Relaxed structures from a DFT study of interstitial Mo in InN (P63mc)

They can include metastable forms and reference structures, such as a clean host or a free molecule. Learned potentials proposed many of the starting structures, and made any amorphous part.

A periodic cell (In36MoN36, charge +6), relaxed in r2SCAN:
73
Lattice="10.6423 0 0 5.3212 9.2165 0 0 0 11.4437" pbc="T T T"
In 4.754 2.768 1.242
N 6.845 2.056 2.028
N 5.189 4.938 2.034
N 10.586 2.028 2.084
N 8.826 5.116 2.09
N 12.36 5.097 2.136
N 7.033 8.186 2.082
N 10.576 8.181 2.129
N 14.12 8.172 2.105
In 1.684 0.993 2.82
In 8.811 1.002 2.754
In 7.107 4.122 2.811
In 10.569 4.079 2.789
In 8.798 7.146 2.788
In 12.349 7.149 2.772
In 5.255 7.161 2.756
N 3.586 2.089 2.858
In 5.407 0.774 3.188
In 3.36 4.32 3.192
N 8.804 1.006 4.902
N 7.059 4.089 4.938
N 10.571 4.083 4.938
N 8.809 7.139 4.938
N 5.26 7.151 4.905
N 12.364 7.156 4.93
N 1.669 0.983 5.027
In 3.474 2.017 5.282
N 5.329 0.964 5.374
N 3.488 4.153 5.385
In 10.55 2.058 5.603
In 7.045 8.137 5.603
In 14.128 8.176 5.61
In 7.169 2.107 5.686
In 8.823 5.111 5.654
In 5.403 5.183 5.683
In 12.215 5.179 5.708
In 10.579 8.017 5.713
N 10.563 2.083 7.786
N 8.832 5.11 7.82
N 7.075 8.13 7.786
N 14.132 8.172 7.784
N 7.121 2.087 7.864
N 5.358 5.146 7.863
N 12.302 5.147 7.875
N 10.597 8.096 7.882
In 5.403 0.939 7.995
In 3.507 4.222 7.958
In 1.571 0.923 8.251
N 3.523 2.049 8.31
In 8.854 0.978 8.481
In 7.096 4.11 8.544
In 10.569 4.094 8.548
In 8.815 7.124 8.548
In 5.264 7.2 8.481
In 12.399 7.169 8.584
Mo 3.483 2.026 10.243
N 8.924 0.982 10.65
N 5.3 7.262 10.65
N 1.903 1.119 10.658
N 7.069 4.096 10.717
N 10.629 4.092 10.701
N 8.842 7.184 10.701
N 12.384 7.164 10.744
N 5.063 1.2 10.837
N 3.557 3.799 10.853
In 7.239 2.047 11.267
In 5.384 5.273 11.27
In 10.631 2.085 11.393
In 8.869 5.139 11.397
In 12.357 5.105 11.43
In 7.105 8.194 11.392
In 10.586 8.173 11.425
In 14.152 8.187 11.41

A periodic cell (In36MoN36, charge +3, atomic moments summing to 0.9 μB), relaxed in r2SCAN:
73
Lattice="10.6423 0 0 5.3212 9.2165 0 0 0 11.4437" pbc="T T T"
In 4.708 2.74 1.194
N 6.855 2.062 2.025
N 10.593 2.035 2.069
N 5.204 4.981 2.075
N 8.819 5.113 2.09
N 12.366 5.105 2.147
N 7.046 8.196 2.079
N 10.586 8.18 2.123
N 14.131 8.186 2.094
In 8.797 1.02 2.738
In 5.265 7.159 2.747
In 1.694 1.004 2.812
In 7.086 4.114 2.823
In 10.571 4.082 2.785
In 8.806 7.146 2.784
In 12.364 7.161 2.777
N 3.585 2.08 2.853
In 5.412 0.789 3.164
In 3.383 4.312 3.179
N 8.805 1.008 4.895
N 10.575 4.093 4.937
N 8.82 7.144 4.939
N 5.261 7.158 4.902
N 12.371 7.158 4.938
N 1.67 0.987 5.022
N 7.064 4.092 4.96
N 5.336 0.958 5.323
In 3.486 2.012 5.338
N 3.489 4.149 5.351
In 10.548 2.062 5.6
In 7.046 8.139 5.603
In 14.138 8.182 5.618
In 7.15 2.092 5.687
In 8.828 5.117 5.67
In 5.383 5.181 5.678
In 12.24 5.174 5.713
In 10.591 8.043 5.723
N 10.542 2.09 7.771
N 8.843 5.123 7.83
N 7.057 8.105 7.777
N 14.132 8.173 7.792
N 7.115 2.091 7.855
N 5.34 5.133 7.853
N 12.319 5.132 7.878
N 10.61 8.088 7.881
In 3.51 4.161 8.057
In 5.415 0.929 8.171
N 3.499 1.986 8.215
In 1.539 0.902 8.264
In 8.845 0.983 8.484
In 7.095 4.12 8.54
In 5.254 7.178 8.493
In 10.575 4.093 8.558
In 8.813 7.137 8.559
In 12.404 7.15 8.593
Mo 3.443 1.994 10.206
N 8.901 1.003 10.65
N 1.813 1.097 10.591
N 5.119 1.181 10.73
N 7.086 4.134 10.701
N 10.645 4.114 10.714
N 5.297 7.25 10.657
N 8.85 7.21 10.713
N 12.38 7.154 10.75
N 3.581 3.768 10.964
In 7.197 2.069 11.253
In 5.366 5.254 11.302
In 10.627 2.087 11.368
In 12.409 5.089 11.437
In 8.875 5.159 11.388
In 7.096 8.225 11.377
In 10.601 8.227 11.411
In 14.149 8.193 11.393

A periodic cell (In70MoN70, charge +5, atomic moments summing to 0.7 μB), relaxed in r2SCAN:
141
Lattice="10.6423 6.1444 -5.7219 3.5474 12.2887 5.7219 12.4161 -3.0722 5.7219" pbc="T T T"
N 8.849 5.107 -3.527
N 12.426 5.122 -3.494
N 10.652 8.197 -3.493
In 10.626 4.089 -2.881
In 8.857 7.155 -2.88
In 7.082 4.087 -2.846
In 12.408 7.161 -2.832
N 1.789 1.03 -0.658
N 7.085 4.088 -0.679
N 10.62 4.078 -0.715
N 14.211 4.087 -0.72
N 17.76 4.086 -0.705
N 8.846 7.152 -0.715
N 10.649 10.257 -0.719
N 12.422 13.334 -0.706
N 12.4 7.154 -0.606
N 15.994 7.169 -0.621
N 14.209 10.261 -0.616
N 21.284 4.134 -0.495
N 14.224 16.362 -0.492
In 14.187 8.188 -0.206
In 12.413 5.048 -0.083
In 10.582 8.22 -0.081
In 17.803 8.231 -0.064
In 16.034 11.3 -0.064
In 7.097 2.041 0.004
In 10.618 2.054 -0.017
In 14.244 2.071 -0.006
In 5.317 5.122 0.004
In 8.863 5.113 -0.023
In 15.979 5.076 -0.049
In 7.091 8.163 -0.017
In 8.919 11.296 -0.006
In 12.387 11.298 -0.049
In 3.568 2.057 0.05
In 19.471 5.148 0.066
In 14.196 14.284 0.067
N 10.65 1.992 2.146
N 12.414 5.01 2.102
N 8.882 5.125 2.148
N 15.954 5.053 2.146
N 7.054 8.222 2.146
N 10.551 8.24 2.104
N 17.814 8.23 2.143
N 21.329 8.225 2.121
N 12.353 11.29 2.145
N 16.038 11.311 2.143
N 19.555 11.288 2.125
N 17.789 14.355 2.12
N 5.338 -1.021 2.159
N 3.553 2.049 2.248
N 7.098 2.047 2.177
N 14.184 1.995 2.156
N 17.727 2.032 2.171
N 1.788 5.131 2.16
N 5.324 5.121 2.177
N 19.481 5.123 2.209
N 8.824 11.281 2.155
N 10.625 14.333 2.171
N 14.179 14.306 2.21
N 14.156 8.172 2.518
In 12.154 7.012 2.554
In 16.161 7.065 2.61
In 14.2 10.461 2.602
In 8.859 1.023 2.848
In 12.412 0.98 2.834
In 10.611 4.034 2.824
In 14.183 4.039 2.848
In 7.106 4.1 2.825
In 5.319 7.158 2.848
In 8.803 7.168 2.825
In 19.605 7.168 2.805
In 23.074 7.186 2.839
In 7.059 10.254 2.835
In 10.593 10.258 2.848
In 17.806 10.278 2.802
In 21.312 10.261 2.833
In 19.544 13.323 2.833
In 16.012 13.391 2.806
In 17.762 16.386 2.839
In 5.347 1.013 2.858
In 15.971 1.007 2.878
In 3.553 4.12 2.858
In 17.746 4.051 2.881
In 8.861 13.323 2.877
In 12.383 13.34 2.882
Mo 14.092 8.133 4.439
N 12.539 7.236 4.897
N 8.899 1.02 5.016
N 12.439 1 4.993
N 15.97 1.017 5.044
N 7.138 4.118 5.001
N 10.676 4.114 4.985
N 14.199 4.106 5.008
N 17.696 4.131 5.043
N 19.599 7.127 4.974
N 5.336 7.193 5.016
N 8.905 7.182 4.987
N 15.714 7.312 5.007
N 14.19 9.948 4.999
N 10.658 10.237 5.007
N 21.304 10.248 4.999
N 7.087 10.266 4.993
N 17.771 10.256 4.981
N 8.869 13.317 5.043
N 12.428 13.255 5.043
N 19.529 13.32 4.999
N 23.065 13.313 5.028
N 15.976 13.404 4.974
In 17.98 8.227 5.614
In 16.113 11.449 5.609
In 14.2 2.034 5.71
In 10.676 2.051 5.68
In 8.91 5.141 5.683
In 12.437 5.071 5.711
In 7.118 8.215 5.68
In 10.615 8.23 5.714
In 8.864 11.276 5.709
In 19.576 11.299 5.716
In 23.066 11.28 5.727
In 21.303 14.332 5.726
In 12.453 -1.006 5.794
In 15.93 5.101 5.752
In 12.384 11.241 5.751
In 5.358 11.284 5.794
In 24.819 14.328 5.76
In 15.506 8.945 6.797
N 12.438 5.156 7.846
N 10.686 8.19 7.848
N 17.566 8.219 7.793
N 15.904 11.094 7.788
N 15.954 5.116 7.89
N 12.409 11.255 7.89
N 19.504 11.257 7.875
N 14.268 8.234 8.278
In 14.174 4.093 8.578
In 12.432 7.175 8.583
In 10.632 10.226 8.578
In 17.782 10.263 8.646
In 15.995 6.995 8.865
In 14.057 10.35 8.862

A periodic cell (In70MoN70, charge +4), relaxed in r2SCAN:
141
Lattice="10.6423 6.1444 -5.7219 3.5474 12.2887 5.7219 12.4161 -3.0722 5.7219" pbc="T T T"
N 8.849 5.127 -3.558
N 12.393 5.112 -3.59
N 10.603 8.229 -3.557
In 12.353 7.154 -2.953
In 7.077 4.122 -2.861
In 10.623 4.095 -2.892
In 8.864 7.165 -2.875
N 12.3 7.138 -0.791
N 14.153 10.354 -0.757
N 7.091 4.099 -0.684
N 10.641 4.088 -0.723
N 14.142 4.081 -0.728
N 17.769 4.086 -0.716
N 8.832 7.172 -0.707
N 10.631 10.251 -0.713
N 12.367 13.368 -0.675
N 1.78 1.066 -0.608
N 15.916 7.25 -0.402
In 15.95 5.038 -0.309
In 13.952 8.316 -0.267
In 17.908 8.278 -0.328
In 15.956 11.292 -0.057
In 14.172 2.03 -0.023
In 3.556 2.083 0.037
In 7.11 2.052 -0.009
In 10.657 2.052 -0.044
In 5.321 5.149 -0.027
In 8.878 5.125 -0.039
In 12.384 5.134 -0.037
In 19.518 5.129 0.015
In 7.092 8.189 0.026
In 10.586 8.207 -0.028
In 8.893 11.275 0.017
In 12.361 11.333 -0.04
In 14.172 14.364 -0.018
Mo 16.06 7.212 1.752
N 14.242 8.151 1.896
N 17.717 8.082 1.972
N 10.681 2.073 2.121
N 14.221 2.117 2.145
N 8.905 5.145 2.131
N 5.329 5.159 2.138
N 12.441 5.16 2.131
N 10.683 8.211 2.147
N 21.255 8.205 2.136
N 15.966 11.236 2.122
N 12.37 11.295 2.138
N 19.553 11.281 2.118
N 3.529 2.087 2.241
N 7.111 2.062 2.218
N 17.7 2.118 2.197
N 19.497 5.144 2.171
N 16.006 5.444 2.203
N 7.11 8.218 2.186
N 8.87 11.283 2.183
N 14.176 14.328 2.159
N 17.725 14.313 2.181
N 10.601 14.353 2.214
N 5.337 -1.005 2.281
In 14.125 10.284 2.682
In 17.797 10.325 2.746
In 8.933 1.005 2.751
In 5.309 1.07 2.798
In 12.442 1.059 2.833
In 10.66 4.111 2.82
In 3.528 4.19 2.791
In 7.112 4.165 2.774
In 8.895 7.183 2.83
In 12.447 7.187 2.824
In 23.048 7.19 2.844
In 15.94 13.305 2.836
In 17.69 16.37 2.792
In 15.955 1.039 2.867
In 14.158 4.138 2.858
In 17.776 4.134 2.901
In 19.56 7.149 2.885
In 5.335 7.192 2.881
In 10.627 10.247 2.862
In 21.301 10.236 2.855
In 8.839 13.321 2.898
In 12.393 13.347 2.853
In 19.505 13.329 2.858
In 7.178 10.219 2.998
In 15.914 8.42 4.109
N 8.944 0.985 4.933
N 14.299 10.043 4.912
N 17.65 10.067 4.938
N 15.964 1.042 5.035
N 12.441 1.052 4.994
N 10.657 4.097 4.989
N 17.708 4.148 5.035
N 7.11 4.173 4.969
N 14.216 4.152 4.998
N 5.315 7.191 5.043
N 8.857 7.186 4.996
N 12.395 7.168 4.994
N 19.527 7.167 5.033
N 10.658 10.243 5.037
N 21.251 10.237 5.021
N 3.536 10.252 5.01
N 12.432 13.286 5.029
N 15.963 13.271 5.007
N 19.486 13.287 5.024
N 10.645 -2.018 5.087
N 7.14 10.244 5.146
N 8.865 13.321 5.081
N 23.012 13.318 5.128
In 12.467 11.227 5.642
In 12.411 -0.976 5.735
In 10.679 2.059 5.688
In 14.195 2.089 5.695
In 12.41 5.12 5.715
In 8.916 5.158 5.665
In 7.09 8.177 5.737
In 10.606 8.191 5.7
In 19.478 11.239 5.704
In 5.306 11.266 5.682
In 15.965 11.258 5.736
In 24.833 14.34 5.709
In 15.957 5.136 5.802
In 8.904 11.284 5.783
In 23.009 11.27 5.773
In 21.243 14.331 5.76
N 15.947 7.277 5.853
In 13.916 8.157 6.087
In 17.972 8.166 6.071
N 12.466 11.247 7.81
N 14.148 2.092 7.858
N 12.404 5.144 7.879
N 10.63 8.187 7.873
N 15.981 11.278 7.888
N 19.494 11.285 7.872
N 15.958 5.087 7.964
N 14.087 8.228 8.165
N 17.828 8.233 8.161
In 15.958 7.173 8.537
In 10.709 10.227 8.531
In 14.165 4.121 8.607
In 12.325 7.135 8.712
In 14.208 10.302 8.668
In 17.749 10.308 8.685

A periodic cell (In70MoN70, charge +6), relaxed in r2SCAN:
141
Lattice="10.6423 6.1444 -5.7219 3.5474 12.2887 5.7219 12.4161 -3.0722 5.7219" pbc="T T T"
N 10.64 8.233 -3.583
N 8.849 5.146 -3.454
N 12.447 5.139 -3.508
In 10.651 4.1 -3.118
In 7.026 4.074 -2.931
In 12.424 7.24 -2.949
In 8.852 7.256 -2.934
N 14.233 4.057 -0.751
N 14.192 10.273 -0.75
N 1.766 1.028 -0.69
N 7.04 4.066 -0.734
N 17.749 4.108 -0.71
N 15.982 7.153 -0.747
N 8.854 7.26 -0.72
N 12.429 7.251 -0.735
N 10.63 10.27 -0.712
N 12.443 13.312 -0.616
N 14.185 16.389 -0.617
In 10.642 1.79 -0.302
N 10.64 4.081 -0.31
In 8.693 5.236 -0.326
In 12.596 5.236 -0.289
In 10.645 8.248 -0.064
In 14.267 8.25 -0.098
In 7.02 8.261 -0.084
In 7.065 2.031 -0.035
In 14.206 2.037 0.01
In 3.55 2.052 -0.039
In 5.279 5.134 -0.027
In 15.995 5.125 -0.026
In 19.51 5.143 -0.021
In 17.737 8.168 -0.015
In 8.852 11.28 -0.011
In 12.416 11.25 -0.019
In 15.949 11.261 -0.028
In 14.22 14.321 0.008
Mo 10.637 4.027 1.62
N 5.353 -1.013 2.125
N 3.577 2.068 2.134
N 7.123 2.073 2.126
N 10.635 2.233 2.064
N 5.387 5.137 2.141
N 15.889 5.126 2.139
N 19.469 5.151 2.149
N 10.646 8.164 2.128
N 14.305 8.25 2.075
N 17.742 8.202 2.141
N 6.986 8.256 2.091
N 12.414 11.226 2.148
N 15.989 11.26 2.135
N 10.616 14.33 2.147
N 17.802 14.323 2.095
N 14.151 2.081 2.163
N 17.699 2.07 2.169
N 9.111 5.001 2.156
N 12.172 5.003 2.155
N 1.79 5.142 2.162
N 21.287 8.209 2.155
N 8.848 11.252 2.159
N 14.211 14.311 2.238
N 19.468 11.274 2.339
In 8.742 7.393 2.709
In 12.552 7.411 2.728
In 5.332 1.025 2.81
In 15.944 1.026 2.849
In 3.572 4.115 2.808
In 17.702 4.112 2.832
In 19.515 7.202 2.843
In 23.062 7.208 2.84
In 7.044 10.309 2.847
In 10.624 10.273 2.842
In 14.219 10.295 2.844
In 8.836 13.315 2.827
In 12.365 13.284 2.771
In 16.05 13.291 2.788
In 17.801 16.363 2.774
In 8.826 1.021 2.852
In 12.443 1.029 2.871
In 7.09 4.068 2.867
In 14.19 4.077 2.901
In 5.28 7.168 2.854
In 16.009 7.157 2.852
In 17.694 10.205 2.935
In 21.278 10.231 2.899
In 19.537 13.334 2.92
In 10.655 5.667 3.944
N 8.992 7.011 4.883
N 12.301 7.02 4.897
N 10.635 -2.041 5.032
N 15.948 1.027 5.013
N 8.89 1.052 4.987
N 12.398 1.054 5.005
N 7.079 4.077 5.006
N 14.203 4.09 5.037
N 17.716 4.096 4.997
N 5.353 7.163 5.02
N 15.935 7.155 5.011
N 19.484 7.217 5.008
N 7.111 10.213 5.014
N 10.63 10.214 4.999
N 14.166 10.201 5.007
N 8.86 13.307 4.997
N 12.346 13.26 4.962
N 16.036 13.256 4.976
N 17.721 10.226 5.077
N 21.276 10.249 5.054
N 19.514 13.325 5.063
N 23.059 13.338 5.093
N 10.646 4.189 5.385
In 12.408 -1.006 5.688
In 14.191 2.032 5.725
In 10.641 2.068 5.712
In 15.977 5.126 5.738
In 7.13 8.167 5.661
In 14.181 8.161 5.709
In 17.704 8.188 5.744
In 12.395 11.216 5.704
In 15.952 11.207 5.736
In 5.347 11.276 5.696
In 8.871 11.273 5.683
In 19.503 11.265 5.722
In 23.051 11.267 5.698
In 21.276 14.362 5.732
In 24.818 14.366 5.744
In 10.641 8.232 5.768
In 8.697 5.032 5.976
In 12.582 5.044 6.003
N 15.946 5.136 7.905
N 10.656 8.2 7.898
N 14.163 8.19 7.868
N 17.676 8.214 7.911
N 12.433 11.296 7.863
N 15.917 11.304 7.892
N 19.478 11.276 7.89
N 12.452 5.137 8.09
In 15.93 7.173 8.623
In 14.174 10.237 8.584
In 10.657 10.262 8.576
In 17.709 10.265 8.579
In 14.235 4.077 8.676
In 12.419 7.206 8.663

A periodic cell (In36MoN36, charge +4), relaxed in r2SCAN:
73
Lattice="10.6423 0 0 5.3212 9.2165 0 0 0 11.4437" pbc="T T T"
In 4.74 2.755 1.233
N 6.865 2.047 2.044
N 10.599 2.025 2.079
N 5.194 4.95 2.053
N 8.835 5.115 2.09
N 12.376 5.095 2.136
N 7.041 8.187 2.084
N 10.583 8.19 2.131
N 14.131 8.177 2.11
In 1.694 0.992 2.826
In 8.809 1.007 2.756
In 7.107 4.118 2.806
In 10.581 4.076 2.78
In 5.261 7.15 2.755
In 8.807 7.146 2.784
In 12.359 7.153 2.769
N 3.593 2.088 2.881
In 5.418 0.784 3.199
In 3.378 4.319 3.204
N 8.803 1.004 4.908
N 7.061 4.09 4.937
N 10.572 4.081 4.929
N 5.255 7.149 4.907
N 8.809 7.14 4.933
N 12.363 7.157 4.928
N 1.663 0.979 5.035
In 3.466 2.017 5.319
N 5.323 0.965 5.396
N 3.486 4.153 5.404
In 10.546 2.058 5.605
In 7.041 8.13 5.604
In 14.13 8.176 5.614
In 7.168 2.108 5.686
In 8.826 5.111 5.651
In 5.404 5.181 5.686
In 12.213 5.181 5.709
In 10.579 8.017 5.716
N 10.55 2.091 7.785
N 8.838 5.12 7.815
N 7.066 8.118 7.782
N 14.128 8.178 7.79
N 7.117 2.097 7.862
N 5.357 5.147 7.862
N 12.295 5.159 7.874
N 10.593 8.097 7.88
In 5.399 0.942 8.007
In 3.5 4.229 7.979
In 1.547 0.91 8.245
N 3.496 2.037 8.258
In 8.844 0.985 8.487
In 7.101 4.12 8.546
In 5.257 7.195 8.491
In 10.569 4.098 8.552
In 8.811 7.128 8.553
In 12.393 7.175 8.591
Mo 3.477 2.016 10.194
N 1.897 1.112 10.636
N 8.91 0.993 10.656
N 7.082 4.109 10.715
N 10.642 4.094 10.708
N 8.848 7.186 10.708
N 5.301 7.253 10.658
N 5.055 1.183 10.77
N 3.55 3.792 10.802
N 12.387 7.166 10.751
In 7.214 2.056 11.277
In 5.369 5.25 11.276
In 10.633 2.08 11.388
In 8.877 5.138 11.395
In 12.381 5.102 11.427
In 7.106 8.192 11.391
In 10.592 8.184 11.424
In 14.157 8.19 11.414

A periodic cell (In36MoN36, charge +6), relaxed in HSE06:
73
Lattice="10.6423 0 0 5.3212 9.2165 0 0 0 11.4437" pbc="T T T"
In 5.363 5.11 0.012
Mo 10.683 4.025 1.715
N 3.569 2.036 2.139
N 7.141 2.037 2.14
N 10.669 2.24 2.133
N 7.064 8.217 2.095
N 10.675 8.162 2.137
N 14.288 8.217 2.093
N 5.36 5.08 2.175
N 9.196 4.947 2.326
N 12.18 4.965 2.305
In 8.823 7.299 2.722
In 12.529 7.29 2.712
In 1.835 1.033 2.832
In 5.355 1.025 2.822
In 8.874 1.032 2.833
In 5.354 7.128 2.831
In 3.586 4.039 2.867
In 7.128 4.037 2.874
In 10.677 5.529 4.128
N 9.021 6.964 4.926
N 12.334 6.964 4.915
N 1.809 0.976 4.966
N 5.358 0.98 4.964
N 8.907 0.974 4.966
N 3.595 4.03 5.012
N 7.123 4.034 5.019
N 5.357 7.11 4.973
In 7.112 8.147 5.637
In 14.243 8.145 5.638
In 3.597 1.979 5.683
In 7.121 1.979 5.683
In 10.679 1.958 5.686
N 10.679 4.15 5.705
In 5.357 5.073 5.668
In 10.681 8.22 5.712
In 8.626 5.072 6.039
In 12.736 5.072 6.031
N 3.593 1.982 7.832
N 7.116 1.981 7.829
N 5.352 5.073 7.822
N 7.124 8.135 7.782
N 14.222 8.133 7.782
N 10.675 8.169 7.837
N 10.676 1.942 7.902
In 10.68 4.032 8.087
N 8.838 5.101 8.207
N 12.516 5.1 8.192
In 1.843 0.954 8.487
In 8.865 0.953 8.486
In 5.352 7.109 8.505
In 8.896 7.258 8.547
In 12.451 7.25 8.548
In 5.355 0.986 8.557
In 3.701 3.964 8.585
In 7.002 3.963 8.581
N 1.856 0.985 10.674
N 5.362 1.004 10.719
N 8.865 0.989 10.671
N 3.642 4.025 10.749
N 7.08 4.027 10.743
N 5.359 7.12 10.678
N 8.908 7.216 10.729
N 12.45 7.216 10.729
In 8.805 5.154 10.859
In 12.564 5.157 10.897
In 10.682 1.87 11.107
N 10.679 4.093 11.231
In 3.601 1.998 11.427
In 7.12 2.001 11.426
In 7.09 8.169 11.369
In 10.679 8.206 11.407
In 14.27 8.172 11.366

A periodic cell (In36MoN36, charge +5, net moment 1 μB), relaxed in HSE06:
73
Lattice="10.6423 0 0 5.3212 9.2165 0 0 0 11.4437" pbc="T T T"
In 4.759 2.772 1.237
N 6.847 2.057 2.037
N 5.191 4.934 2.047
N 10.59 2.03 2.081
N 8.818 5.106 2.083
N 12.35 5.107 2.145
N 7.042 8.181 2.082
N 10.582 8.164 2.136
N 14.129 8.175 2.092
In 1.688 0.991 2.803
In 8.818 0.997 2.756
N 3.582 2.087 2.835
In 7.101 4.116 2.829
In 10.563 4.077 2.8
In 8.801 7.131 2.799
In 5.259 7.165 2.754
In 12.365 7.157 2.788
In 5.4 0.77 3.158
In 3.354 4.318 3.172
N 8.813 1.006 4.903
N 10.57 4.085 4.948
N 8.811 7.137 4.948
N 5.263 7.159 4.902
N 12.37 7.162 4.943
N 1.673 0.984 5.01
N 7.064 4.094 4.954
In 3.478 2.022 5.241
N 5.323 0.965 5.329
N 3.484 4.152 5.349
In 10.558 2.056 5.609
In 7.046 8.142 5.607
In 14.136 8.181 5.628
In 7.159 2.096 5.665
In 8.825 5.112 5.674
In 5.388 5.184 5.663
In 12.224 5.181 5.703
In 10.583 8.032 5.706
N 7.112 2.083 7.841
N 10.567 2.077 7.792
N 5.345 5.148 7.839
N 8.837 5.116 7.834
N 7.069 8.136 7.789
N 14.135 8.178 7.801
N 12.309 5.147 7.865
N 10.597 8.112 7.869
In 5.389 0.952 8.015
In 3.506 4.211 7.979
In 1.579 0.926 8.267
N 3.521 2.05 8.34
In 8.847 0.988 8.486
In 7.088 4.112 8.523
In 10.576 4.093 8.548
In 8.817 7.134 8.546
In 5.264 7.195 8.488
In 12.394 7.17 8.58
Mo 3.483 2.022 10.266
N 8.91 0.996 10.656
N 1.913 1.12 10.667
N 7.071 4.101 10.692
N 10.638 4.094 10.704
N 5.303 7.248 10.657
N 8.848 7.184 10.702
N 12.379 7.159 10.74
N 5.033 1.195 10.849
N 3.546 3.77 10.876
In 7.234 2.065 11.287
In 5.391 5.262 11.287
In 10.63 2.087 11.392
In 8.867 5.134 11.384
In 12.359 5.107 11.44
In 7.11 8.186 11.392
In 10.588 8.166 11.432
In 14.15 8.187 11.394

A periodic cell (In36MoN36, charge +4), relaxed in HSE06:
73
Lattice="10.6423 0 0 5.3212 9.2165 0 0 0 11.4437" pbc="T T T"
In 10.645 8.103 0.001
N 5.298 1.052 0.104
In 3.22 2.001 0.298
In 7.357 1.986 0.257
N 10.622 2.005 2.074
N 5.304 5.071 2.104
N 8.849 5.068 2.058
N 12.403 5.065 2.056
N 7.068 8.139 2.087
N 14.194 8.132 2.107
N 10.628 8.098 2.231
In 5.29 1.003 2.4
N 3.429 2.043 2.404
N 7.164 2.032 2.393
In 10.626 4.045 2.768
In 7.087 4.141 2.831
In 5.314 7.115 2.811
In 8.809 7.101 2.767
In 12.443 7.097 2.772
In 1.649 0.915 2.874
In 8.954 0.914 2.86
In 3.519 4.144 2.853
N 10.619 4.074 4.944
N 1.651 0.962 4.993
N 8.895 0.96 5.006
N 7.088 4.143 5
N 3.498 4.181 4.995
N 5.311 7.143 4.974
N 8.821 7.16 4.955
N 12.418 7.177 4.957
In 7.173 2.082 5.343
In 10.614 8.158 5.322
N 5.239 1.089 5.513
In 3.333 2.13 5.483
In 8.891 5.129 5.646
In 12.343 5.148 5.647
In 10.604 2.053 5.704
In 5.298 5.123 5.669
In 14.197 8.146 5.688
In 7.058 8.163 5.691
Mo 5.484 1.001 7.546
N 3.6 1.993 7.647
N 7.1 1.901 7.757
N 5.327 5.065 7.838
N 8.921 5.153 7.82
N 12.358 5.159 7.82
N 14.221 8.14 7.849
N 10.665 2.023 7.867
N 7.114 8.17 7.852
N 10.713 8.457 7.982
In 3.471 4.109 8.362
In 7.162 4.146 8.427
In 8.948 0.936 8.549
In 1.833 1.002 8.504
In 10.644 4.067 8.536
In 5.348 7.12 8.533
In 8.858 7.187 8.547
In 12.478 7.166 8.572
In 5.23 2.293 9.838
N 3.632 3.874 10.613
N 7.015 3.888 10.622
N 1.753 0.948 10.673
N 8.878 0.933 10.698
N 10.639 4.035 10.686
N 5.327 7.083 10.685
N 8.884 7.118 10.687
N 12.417 7.114 10.71
In 8.865 5.06 11.349
In 12.413 5.056 11.349
In 10.635 1.987 11.361
In 5.318 5.08 11.408
In 7.082 8.122 11.379
In 14.217 8.107 11.402

A periodic cell (In36MoN36, charge +5, net moment 1 μB), relaxed in HSE06:
73
Lattice="10.6423 0 0 5.3212 9.2165 0 0 0 11.4437" pbc="T T T"
In 5.375 5.106 0.019
Mo 10.726 3.998 1.687
N 3.564 2.037 2.141
N 7.145 2.049 2.142
N 10.666 2.149 2.074
N 7.062 8.211 2.097
N 10.668 8.193 2.135
N 14.278 8.206 2.094
N 12.234 5.009 2.25
N 5.375 5.077 2.181
N 9.219 4.989 2.39
In 8.825 7.294 2.725
In 12.511 7.267 2.694
In 1.818 1.032 2.829
In 5.355 1.041 2.824
In 8.88 1.025 2.818
In 5.351 7.126 2.833
In 3.579 4.05 2.855
In 7.175 4.059 2.868
In 10.649 5.504 4.085
N 8.995 6.997 4.947
N 12.321 6.97 4.91
N 1.808 0.975 4.97
N 5.357 0.986 4.97
N 8.902 0.972 4.96
N 3.595 4.035 5.007
N 7.126 4.041 5.019
N 5.35 7.114 4.979
In 7.117 8.146 5.645
In 14.226 8.142 5.631
In 3.592 1.984 5.679
In 7.122 1.987 5.678
In 10.675 1.962 5.676
N 10.678 4.148 5.696
In 5.357 5.073 5.666
In 10.671 8.217 5.711
In 8.636 5.085 6.032
In 12.715 5.076 6.007
N 3.589 1.986 7.832
N 7.119 1.99 7.829
N 5.36 5.072 7.825
N 7.12 8.133 7.796
N 14.218 8.129 7.78
N 10.671 8.172 7.844
N 10.675 1.94 7.887
In 10.684 4.027 8.108
N 8.844 5.101 8.19
N 12.521 5.099 8.171
In 1.839 0.954 8.492
In 8.866 0.952 8.485
In 5.348 7.111 8.507
In 12.446 7.242 8.547
In 5.355 0.992 8.553
In 3.7 3.971 8.584
In 7.019 3.974 8.593
In 8.894 7.248 8.557
N 1.859 0.971 10.669
N 5.363 1.014 10.714
N 8.858 0.973 10.659
N 3.655 4.026 10.747
N 5.356 7.115 10.68
N 8.909 7.213 10.736
N 12.444 7.214 10.724
N 7.1 4.034 10.754
In 8.841 5.146 10.929
In 12.574 5.157 10.94
In 10.678 1.839 11.166
N 10.703 4.067 11.168
In 3.595 1.995 11.428
In 7.126 2.001 11.428
In 7.091 8.162 11.373
In 10.676 8.215 11.411
In 14.264 8.165 11.367
